Crystal record: TaPt2Se6 (P-3m1)

The starting structure is that of PtSe2 (P-3m1), with 1/3 of the Pt replaced by Ta in one ordered arrangement.

rev-vdW-DF2: plane-wave DFT (VASP), gave the structure

Computing times, on virtual CPUs of a shared server
Method | k-points | One run
rev-vdW-DF2 (VASP) | 11×11×2 | 2.4 min on 4 CPUs
One run is the wall time to compute the 9-atom cell from scratch, at fixed geometry with those k-points, plus any analysis of its bands, orbitals and charges, which differs between methods.

The density of states is a broadened average over interpolated bands, and can be 20% or more from the value at the Fermi level itself.

data_TaPt2Se6
_symmetry_space_group_name_H-M 'P-3m1'
_symmetry_Int_Tables_number 164
_cell_length_a 3.672
_cell_length_b 3.672
_cell_length_c 16.844
_cell_angle_alpha 90
_cell_angle_beta 90
_cell_angle_gamma 120
loop_
_atom_site_label
_atom_site_fract_x
_atom_site_fract_y
_atom_site_fract_z
Se1 0.6667 0.3333 0.262
Se2 0.3333 0.6667 0.0936
Se3 0.3333 0.6667 0.4227
Ta1 0 0 0
Pt1 0 0 0.3427

Property | rev-vdW-DF2
Formation energy (eV/atom) | −0.482
Volume per atom (Å³) | 21.86
Density of states at E_F (states/eV per atom) | 0.32

It has no band gap in rev-vdW-DF2, and the states at the Fermi level are mainly Ta d and Se p.